Relaxed structures: Cr2Rh

In Cr2Rh, one Cr atom in 16 was replaced by V, Mn or Ni. All runs used one cell of 24 atoms, in which the atoms and the lattice relaxed.

Cr2Rh (Fd-3m), relaxed in r2SCAN+rVV10 (our DFT code):
{"group": "Fd-3m", "origin": 2, "cell": {"a": 6.609}, "sites": [["Cr", "16d", 0, 0, 0.5], ["Rh", "8a", 0.125, 0.125, 0.125]]}

Cr2Rh (Fd-3m), relaxed in MS0 (VASP):
{"group": "Fd-3m", "origin": 2, "cell": {"a": 6.59}, "sites": [["Cr", "16d", 0, 0, 0.5], ["Rh", "8a", 0.125, 0.125, 0.125]]}

Cr2Rh (Fd-3m), relaxed in HSE12s (our DFT code):
{"group": "Fd-3m", "origin": 2, "cell": {"a": 6.569}, "sites": [["Cr", "16d", 0, 0, 0.5], ["Rh", "8a", 0.125, 0.125, 0.125]]}

V substituting for Cr in Cr2Rh (Fd-3m), 1 in 16, relaxed in r2SCAN (our DFT code):
{"group": "R-3m", "cell": {"a": 9.381, "c": 11.517}, "sites": [["Cr", "9d", 0, 0.5, 0.5], ["Cr", "18f", 0, 0.2502, 0], ["Cr", "18h", 0.0837, 0.1674, 0.6687], ["Rh", "6c", 0, 0, 0.1236], ["Rh", "18h", 0.0004, 0.5002, 0.875], ["V", "3b", 0, 0, 0.5]]}

V substituting for Cr in Cr2Rh (Fd-3m), 1 in 16, relaxed in PBEsol (our DFT code):
{"group": "R-3m", "cell": {"a": 9.337, "c": 11.463}, "sites": [["Cr", "9d", 0, 0.5, 0.5], ["Cr", "18f", 0, 0.2502, 0], ["Cr", "18h", 0.0837, 0.1674, 0.6687], ["Rh", "6c", 0, 0, 0.1235], ["Rh", "18h", 0.0004, 0.5002, 0.8749], ["V", "3b", 0, 0, 0.5]]}

V substituting for Cr in Cr2Rh (Fd-3m), 1 in 16, relaxed in r2SCAN+rVV10 (our DFT code):
{"group": "R-3m", "cell": {"a": 9.356, "c": 11.485}, "sites": [["Cr", "9d", 0, 0.5, 0.5], ["Cr", "18f", 0, 0.2502, 0], ["Cr", "18h", 0.0837, 0.1674, 0.6687], ["Rh", "6c", 0, 0, 0.1236], ["Rh", "18h", 0.0004, 0.5002, 0.875], ["V", "3b", 0, 0, 0.5]]}

V substituting for Cr in Cr2Rh (Fd-3m), 1 in 16, relaxed in MS0 (VASP):
{"group": "R-3m", "cell": {"a": 9.331, "c": 11.466}, "sites": [["Cr", "9d", 0, 0.5, 0.5], ["Cr", "18f", 0, 0.2501, 0], ["Cr", "18h", 0.0839, 0.1677, 0.6692], ["Rh", "6c", 0, 0, 0.1234], ["Rh", "18h", 0.0004, 0.5002, 0.875], ["V", "3b", 0, 0, 0.5]]}

V substituting for Cr in Cr2Rh (Fd-3m), 1 in 16, relaxed in HSE06 (our DFT code):
{"group": "R-3m", "cell": {"a": 9.329, "c": 11.451}, "sites": [["Cr", "9d", 0, 0.5, 0.5], ["Cr", "18f", 0, 0.25, 0], ["Cr", "18h", 0.0837, 0.1675, 0.6686], ["Rh", "6c", 0, 0, 0.1238], ["Rh", "18h", 0.0005, 0.5003, 0.875], ["V", "3b", 0, 0, 0.5]]}

V substituting for Cr in Cr2Rh (Fd-3m), 1 in 16, relaxed in HSE12s (our DFT code):
{"group": "R-3m", "cell": {"a": 9.3, "c": 11.417}, "sites": [["Cr", "9d", 0, 0.5, 0.5], ["Cr", "18f", 0, 0.2499, 0], ["Cr", "18h", 0.0839, 0.1678, 0.6684], ["Rh", "6c", 0, 0, 0.1238], ["Rh", "18h", 0.0003, 0.5001, 0.8749], ["V", "3b", 0, 0, 0.5]]}

Mn substituting for Cr in Cr2Rh (Fd-3m), 1 in 16, relaxed in r2SCAN (our DFT code):
{"group": "R-3m", "cell": {"a": 9.363, "c": 11.464}, "sites": [["Cr", "9d", 0, 0.5, 0.5], ["Cr", "18f", 0, 0.2499, 0], ["Cr", "18h", 0.0834, 0.1668, 0.6657], ["Mn", "3b", 0, 0, 0.5], ["Rh", "6c", 0, 0, 0.1261], ["Rh", "18h", 0.0001, 0.5, 0.8753]]}

Mn substituting for Cr in Cr2Rh (Fd-3m), 1 in 16, relaxed in PBEsol (our DFT code):
{"group": "R-3m", "cell": {"a": 9.321, "c": 11.409}, "sites": [["Cr", "9d", 0, 0.5, 0.5], ["Cr", "18f", 0, 0.2499, 0], ["Cr", "18h", 0.0834, 0.1668, 0.6657], ["Mn", "3b", 0, 0, 0.5], ["Rh", "6c", 0, 0, 0.126], ["Rh", "18h", 0, 0.5, 0.8754]]}

Mn substituting for Cr in Cr2Rh (Fd-3m), 1 in 16, relaxed in r2SCAN+rVV10 (our DFT code):
{"group": "R-3m", "cell": {"a": 9.338, "c": 11.433}, "sites": [["Cr", "9d", 0, 0.5, 0.5], ["Cr", "18f", 0, 0.2499, 0], ["Cr", "18h", 0.0834, 0.1668, 0.6657], ["Mn", "3b", 0, 0, 0.5], ["Rh", "6c", 0, 0, 0.126], ["Rh", "18h", 0, 0.5, 0.8753]]}

Mn substituting for Cr in Cr2Rh (Fd-3m), 1 in 16, relaxed in MS0 (VASP):
{"group": "R-3m", "cell": {"a": 9.305, "c": 11.422}, "sites": [["Cr", "9d", 0, 0.5, 0.5], ["Cr", "18f", 0, 0.2499, 0], ["Cr", "18h", 0.0835, 0.1669, 0.6662], ["Mn", "3b", 0, 0, 0.5], ["Rh", "6c", 0, 0, 0.1259], ["Rh", "18h", 0.0003, 0.5002, 0.1249]]}

Mn substituting for Cr in Cr2Rh (Fd-3m), 1 in 16, relaxed in HSE06 (our DFT code):
{"group": "R-3m", "cell": {"a": 9.3, "c": 11.426}, "sites": [["Cr", "9d", 0, 0.5, 0.5], ["Cr", "18f", 0, 0.2501, 0], ["Cr", "18h", 0.0835, 0.1671, 0.6661], ["Mn", "3b", 0, 0, 0.5], ["Rh", "6c", 0, 0, 0.1257], ["Rh", "18h", 0.0003, 0.5002, 0.1249]]}

Mn substituting for Cr in Cr2Rh (Fd-3m), 1 in 16, relaxed in HSE12s (our DFT code):
{"group": "R-3m", "cell": {"a": 9.269, "c": 11.413}, "sites": [["Cr", "9d", 0, 0.5, 0.5], ["Cr", "18f", 0, 0.2507, 0], ["Cr", "18h", 0.0841, 0.1682, 0.6667], ["Mn", "3b", 0, 0, 0.5], ["Rh", "6c", 0, 0, 0.1247], ["Rh", "18h", 0.0003, 0.5002, 0.125]]}

Ni substituting for Cr in Cr2Rh (Fd-3m), 1 in 16, relaxed in r2SCAN (our DFT code):
{"group": "R-3m", "cell": {"a": 9.36, "c": 11.487}, "sites": [["Cr", "9d", 0, 0.5, 0.5], ["Cr", "18f", 0, 0.2507, 0], ["Cr", "18h", 0.0838, 0.1675, 0.6673], ["Ni", "3b", 0, 0, 0.5], ["Rh", "6c", 0, 0, 0.1248], ["Rh", "18h", 0.0012, 0.5006, 0.8774]]}
